Crystal record: La4AlGa3 (Cm)

La4AlGa3 was derived from LaGa (Cmcm) by replacing 25% of the Ga by Al in an ordered pattern.

The geometry is from PBEsol (420 eV cutoff) under symmetry constraints. Values from the machine-learned potential MACE-MPA-0 and r2SCAN follow a separate relaxation.

Computing times, on virtual CPUs of a shared AMD EPYC server
Method | k-points | One run
PBEsol | 6×6×6 | 1.7 min on 1 CPU
r2SCAN | 6×6×6 | 1.7 min on 1 CPU
MACE-MPA-0 | n/a | under 1 s on 1 CPU
One run is the wall time to compute the 8-atom cell from scratch, at fixed geometry with those k-points, plus any analysis of its bands, orbitals and charges, which differs between methods.

The density of states is a broadened average over interpolated bands, and can be 20% or more from the value at the Fermi level itself.

data_La4AlGa3
_symmetry_space_group_name_H-M 'Cm'
_symmetry_Int_Tables_number 8
_cell_length_a 8.948
_cell_length_b 8.388
_cell_length_c 6.161
_cell_angle_alpha 90
_cell_angle_beta 111.52
_cell_angle_gamma 90
loop_
_atom_site_label
_atom_site_fract_x
_atom_site_fract_y
_atom_site_fract_z
Al1 0.6568 0 0.1265
Ga1 0.1587 0 0.132
Ga2 0.0914 0.2493 0.8672
La1 0.8048 0 0.7137
La2 0.2997 0 0.7087
La3 0.4486 0.2497 0.2923

Method | Formation energy (eV/atom) | Volume per atom (Å³) | Density of states within 0.4 eV of E_F (states/eV per atom)
PBEsol | −0.522 | 26.89 | 1.11
MACE-MPA-0 | −0.550 | 28.27 | n/a
r2SCAN | −0.626 | 28.48 | 0.91

It has no band gap in PBEsol.

At 0 K, PBEsol finds it unstable against strain.